Relaxed structures: VPd2Au

The crystal structure of VPd2Au was changed from P4/mmm to Cmcm or R-3m. The composition was held, and the atoms and the lattice relaxed within each structure's symmetry.

VPd2Au (P4/mmm), relaxed in r2SCAN:
{"group": "P4/mmm", "cell": {"a": 2.762, "c": 7.897}, "sites": [["Au", "1b", 0, 0, 0.5], ["Pd", "2h", 0.5, 0.5, 0.2259], ["V", "1a", 0, 0, 0]]}

VPd2Au (P4/mmm), relaxed in HSE06:
{"group": "P4/mmm", "cell": {"a": 2.759, "c": 7.877}, "sites": [["Au", "1b", 0, 0, 0.5], ["Pd", "2h", 0.5, 0.5, 0.2254], ["V", "1a", 0, 0, 0]]}

VPd2Au (P4/mmm), relaxed in HISS:
{"group": "P4/mmm", "cell": {"a": 2.748, "c": 7.955}, "sites": [["Au", "1b", 0, 0, 0.5], ["Pd", "2h", 0.5, 0.5, 0.2273], ["V", "1a", 0, 0, 0]]}

VPd2Au (Cmcm), spin-polarized, not the ground state, relaxed in PBEsol:
{"group": "Cmcm", "cell": {"a": 5.528, "b": 9.457, "c": 4.523}, "sites": [["Au", "4c", 0, 0.3334, 0.25], ["Pd", "8g", 0.245, 0.0853, 0.25], ["V", "4c", 0, 0.1612, 0.75]]}

VPd2Au (Cmcm), spin-polarized, not the ground state, relaxed in HSE06 (doubtful):
{"group": "Cmcm", "cell": {"a": 5.712, "b": 9.53, "c": 4.603}, "sites": [["Au", "4c", 0, 0.3382, 0.25], ["Pd", "8g", 0.2463, 0.088, 0.25], ["V", "4c", 0, 0.16, 0.75]]}

VPd2Au (Cmcm), spin-polarized, not the ground state, relaxed in HISS (doubtful):
{"group": "Cmcm", "cell": {"a": 5.821, "b": 9.562, "c": 4.616}, "sites": [["Au", "4c", 0, 0.3412, 0.25], ["Pd", "8g", 0.2471, 0.0908, 0.25], ["V", "4c", 0, 0.1569, 0.75]]}

VPd2Au (R-3m), relaxed in PBEsol:
{"group": "R-3m", "cell": {"a": 2.76, "c": 26.88}, "sites": [["Au", "3b", 0, 0, 0.5], ["Pd", "6c", 0, 0, 0.2564], ["V", "3a", 0, 0, 0]]}

VPd2Au (R-3m), relaxed in HSE06:
{"group": "R-3m", "cell": {"a": 2.764, "c": 27.279}, "sites": [["Au", "3b", 0, 0, 0.5], ["Pd", "6c", 0, 0, 0.2569], ["V", "3a", 0, 0, 0]]}

VPd2Au (R-3m), relaxed in HISS:
{"group": "R-3m", "cell": {"a": 2.757, "c": 27.247}, "sites": [["Au", "3b", 0, 0, 0.5], ["Pd", "6c", 0, 0, 0.2568], ["V", "3a", 0, 0, 0]]}
